Magnetic moments of LaFeNi8Ge4 (Fmm2)

The starting structure is Materials Project mp-1224721.

Method
VASP relaxed the atoms and the lattice in PBE, with PBE PAW potentials (Fe_pv, Ni_pv, Ge_d, La), a 520 eV cutoff, Gaussian smearing of 0.1 eV and 4×4×4 k-points along the computed cell's own vectors. The spins are collinear and spin–orbit coupling is left out, so no moment has an orbital part. An atom's moment is the part within a sphere round it, so the atoms' moments needn't add up to the cell's. In a test, such moments on V to Ni lay typically 0.2 to 0.4 μB from measured ordered moments. In a test, a search of spin orders like the one below ended with antiparallel spins for three in four known antiferromagnets, and with parallel ones for seven in eight ferromagnets.

Computing times, on virtual CPUs of a shared Intel Xeon server
Method | k-points | Work | Runs | Total CPU time
PBE (VASP) | 4×4×4 | 1 cell of 28 atoms, relaxed | 3 | 11 h
A total includes any relaxation, mostly from another method's geometry, and further runs for band edges, spin states, other properties or references, whose cells and meshes can differ.

The PBE formation energy is against the pure elements, each relaxed by the same method, and has no fitted corrections. In a test on known compounds, such values lay typically 0.05 eV per atom from measured enthalpies, and over 0.18 in one case of ten. It doesn't show whether the crystal is stable against other compounds.

Structure
The crystal is orthorhombic, Fmm2 (No. 42), with a = 11.271 Å, b = 11.335 Å, c = 11.815 Å. These and the sites are of the conventional cell, and the computed one has 28 atoms.

Element | Site | Position | Spin moment in PBE (μB)
Fe | 8d | 0.1190, 0, 0.3226 | 1.92
Ni | 16e | 0.1140, 0.3178, 0.4999 | 0.00
Ni | 16e | 0.1812, 0.1138, 0.4986 | 0.12
Ni | 4a | 0, 0, 0.9992 | −0.03
Ni | 4a | 0, 0, 0.5017 | 0.23
Ni | 8c | 0, 0.3782, 0.3183 | −0.04
Ni | 8d | 0.3741, 0, 0.1808 | 0.07
Ni | 8c | 0, 0.1228, 0.1798 | 0.09
Ge | 8d | 0.3260, 0, 0.3782 | −0.02
Ge | 8c | 0, 0.1768, 0.3772 | −0.03
Ge | 8d | 0.1733, 0, 0.1211 | −0.01
Ge | 8c | 0, 0.3261, 0.1226 | 0.00
La | 8b | 1/4, 1/4, 0.2518 | −0.03

Results
Property | Method and value
Net spin moment of the 28-atom cell | PBE gives 4.44 μB
Formation energy | PBE gives −0.378 eV/atom
Volume | PBE gives 13.48 Å³ per atom

In PBE the state given has parallel spins, and no gap or one of under 0.1 eV. Its spins started with sizes of 3 μB on Fe and 1.5 μB on Ni. The crystal was first relaxed from a start with parallel spins, and one other pattern of signs was then tried at that geometry. The first state is the one given. The other had antiparallel spins that cancel, and lay 6 meV per atom of Fe above it. So small a difference leaves the true order open. The relaxation kept the symmetry of the atoms and their starting spins. Any distortions of under 0.02 Å were then averaged out.